Relaxed structures: MgTe

Hydrostatic pressure was applied to MgTe. The atoms and the lattice relaxed at each pressure.

MgTe (R3m), relaxed in LDA (Quantum ESPRESSO):
{"group": "R3m", "cell": {"a": 4.508, "c": 33.037}, "sites": [["Mg", "3a", 0, 0, 0], ["Mg", "3a", 0, 0, 0.222], ["Mg", "3a", 0, 0, 0.4444], ["Te", "3a", 0, 0, 0.0836], ["Te", "3a", 0, 0, 0.3056], ["Te", "3a", 0, 0, 0.528]]}

MgTe (R3m), at 0.5 GPa, relaxed in r2SCAN (VASP):
{"group": "R3m", "cell": {"a": 4.552, "c": 33.395}, "sites": [["Mg", "3a", 0, 0, 0.5555], ["Mg", "3a", 0, 0, 0.7779], ["Mg", "3a", 0, 0, 0], ["Te", "3a", 0, 0, 0.472], ["Te", "3a", 0, 0, 0.6944], ["Te", "3a", 0, 0, 0.9165]]}

MgTe (R3m), at 0.5 GPa, relaxed in PBEsol (VASP):
{"group": "R3m", "cell": {"a": 4.54, "c": 33.237}, "sites": [["Mg", "3a", 0, 0, 0], ["Mg", "3a", 0, 0, 0.5556], ["Mg", "3a", 0, 0, 0.778], ["Te", "3a", 0, 0, 0.472], ["Te", "3a", 0, 0, 0.6944], ["Te", "3a", 0, 0, 0.9164]]}

MgTe (R3m), at 0.5 GPa, relaxed in LDA (Quantum ESPRESSO):
{"group": "R3m", "cell": {"a": 4.489, "c": 32.898}, "sites": [["Mg", "3a", 0, 0, 0], ["Mg", "3a", 0, 0, 0.5556], ["Mg", "3a", 0, 0, 0.778], ["Te", "3a", 0, 0, 0.472], ["Te", "3a", 0, 0, 0.6944], ["Te", "3a", 0, 0, 0.9164]]}

MgTe (R3m), at 1 GPa, relaxed in r2SCAN (VASP):
{"group": "R3m", "cell": {"a": 4.534, "c": 33.26}, "sites": [["Mg", "3a", 0, 0, 0], ["Mg", "3a", 0, 0, 0.2221], ["Mg", "3a", 0, 0, 0.4445], ["Te", "3a", 0, 0, 0.0835], ["Te", "3a", 0, 0, 0.3056], ["Te", "3a", 0, 0, 0.528]]}

MgTe (R3m), at 1 GPa, relaxed in PBEsol (VASP):
{"group": "R3m", "cell": {"a": 4.521, "c": 33.095}, "sites": [["Mg", "3a", 0, 0, 0], ["Mg", "3a", 0, 0, 0.5556], ["Mg", "3a", 0, 0, 0.778], ["Te", "3a", 0, 0, 0.472], ["Te", "3a", 0, 0, 0.6944], ["Te", "3a", 0, 0, 0.9164]]}

MgTe (R3m), at 1 GPa, relaxed in LDA (Quantum ESPRESSO):
{"group": "R3m", "cell": {"a": 4.471, "c": 32.767}, "sites": [["Mg", "3a", 0, 0, 0.222], ["Mg", "3a", 0, 0, 0.4444], ["Mg", "3a", 0, 0, 0], ["Te", "3a", 0, 0, 0.0836], ["Te", "3a", 0, 0, 0.3056], ["Te", "3a", 0, 0, 0.528]]}

MgTe (R3m), at 1.5 GPa, relaxed in r2SCAN (VASP):
{"group": "R3m", "cell": {"a": 4.516, "c": 33.133}, "sites": [["Mg", "3a", 0, 0, 0.5555], ["Mg", "3a", 0, 0, 0.7779], ["Mg", "3a", 0, 0, 0], ["Te", "3a", 0, 0, 0.472], ["Te", "3a", 0, 0, 0.6944], ["Te", "3a", 0, 0, 0.9165]]}

MgTe (R3m), at 1.5 GPa, relaxed in PBEsol (VASP):
{"group": "R3m", "cell": {"a": 4.503, "c": 32.96}, "sites": [["Mg", "3a", 0, 0, 0], ["Mg", "3a", 0, 0, 0.5556], ["Mg", "3a", 0, 0, 0.778], ["Te", "3a", 0, 0, 0.472], ["Te", "3a", 0, 0, 0.6944], ["Te", "3a", 0, 0, 0.9164]]}

MgTe (R3m), at 1.5 GPa, relaxed in LDA (Quantum ESPRESSO):
{"group": "R3m", "cell": {"a": 4.455, "c": 32.642}, "sites": [["Mg", "3a", 0, 0, 0.222], ["Mg", "3a", 0, 0, 0.4444], ["Mg", "3a", 0, 0, 0], ["Te", "3a", 0, 0, 0.0836], ["Te", "3a", 0, 0, 0.3056], ["Te", "3a", 0, 0, 0.528]]}

MgTe (R3m), at 2 GPa, relaxed in r2SCAN (VASP):
{"group": "R3m", "cell": {"a": 4.499, "c": 33.01}, "sites": [["Mg", "3a", 0, 0, 0.5555], ["Mg", "3a", 0, 0, 0.7779], ["Mg", "3a", 0, 0, 0], ["Te", "3a", 0, 0, 0.472], ["Te", "3a", 0, 0, 0.6944], ["Te", "3a", 0, 0, 0.9165]]}

MgTe (R3m), at 2 GPa, relaxed in PBEsol (VASP):
{"group": "R3m", "cell": {"a": 4.486, "c": 32.833}, "sites": [["Mg", "3a", 0, 0, 0], ["Mg", "3a", 0, 0, 0.5556], ["Mg", "3a", 0, 0, 0.778], ["Te", "3a", 0, 0, 0.472], ["Te", "3a", 0, 0, 0.6944], ["Te", "3a", 0, 0, 0.9164]]}

MgTe (R3m), at 2 GPa, relaxed in LDA (Quantum ESPRESSO):
{"group": "R3m", "cell": {"a": 4.439, "c": 32.523}, "sites": [["Mg", "3a", 0, 0, 0.222], ["Mg", "3a", 0, 0, 0.4444], ["Mg", "3a", 0, 0, 0], ["Te", "3a", 0, 0, 0.0836], ["Te", "3a", 0, 0, 0.3056], ["Te", "3a", 0, 0, 0.528]]}
